Computed properties of Sn4S5Se3 (Pm)

This crystal was derived from Pt4S5Se3 (Pm; itself made from PtS2 by substitution) by replacing Pt by Sn.

PBE+D3(BJ): plane-wave DFT, gave the structure
HSE06+D3(BJ)-ATM: hybrid DFT, at the PBE+D3(BJ) geometry

Computing times, on virtual CPUs of a shared Intel Xeon (Granite Rapids) server
Method | k-points | One run
PBE+D3(BJ) | 5×8×3 | 4.3 min on 2 CPUs
r2SCAN | 5×8×3 | 6 min on 1 CPU
HSE06+D3(BJ)-ATM | 3×5×2 | 7.9 min on 2 CPUs
One run is the wall time to compute the 12-atom cell from scratch, at fixed geometry with those k-points, plus any analysis of its bands, orbitals and charges, which differs between methods.

The HSE06+D3(BJ)-ATM k-mesh misses a band edge, which was reached by a step of 0.11 eV along the PBE+D3(BJ) bands. The formation energy's elemental references include the S8 molecule.

data_Sn4S5Se3
_symmetry_space_group_name_H-M 'Pm'
_symmetry_Int_Tables_number 6
_cell_length_a 6.458
_cell_length_b 3.735
_cell_length_c 11.809
_cell_angle_alpha 90
_cell_angle_beta 90.31
_cell_angle_gamma 90
loop_
_atom_site_label
_atom_site_fract_x
_atom_site_fract_y
_atom_site_fract_z
S1 0.1703 0.5 0.8711
S2 0.1659 0.5 0.3774
S3 0.3299 0 0.6264
S4 0.6656 0 0.873
S5 0.3338 0 0.1199
Se1 0.8339 0.5 0.6387
Se2 0.84 0.5 0.1325
Se3 0.6608 0 0.3651
Sn1 0.0043 0 0.9939
Sn2 0.0011 0 0.5003
Sn3 0.5005 0.5 0.9979
Sn4 0.494 0.5 0.5039

Property | Method and value
Band gap (eV) | PBE+D3(BJ) gives 0.75, HSE06+D3(BJ)-ATM gives 1.44
Formation energy (eV/atom) | PBE+D3(BJ) gives −0.473
Volume per atom (Å³) | PBE+D3(BJ) gives 23.74
Harmonic-mean hole mass (m_e) | PBE+D3(BJ) gives 0.59

In PBE+D3(BJ) the gap is indirect; the valence edge is mainly Se p; the conduction edge is mainly Sn s and S p.

The measured band gap is 1.81 eV (Yu et al., 2015; the middle of 3 reports; on samples of about this composition whose sites are disordered), while HSE06+D3(BJ)-ATM gives 1.44 eV.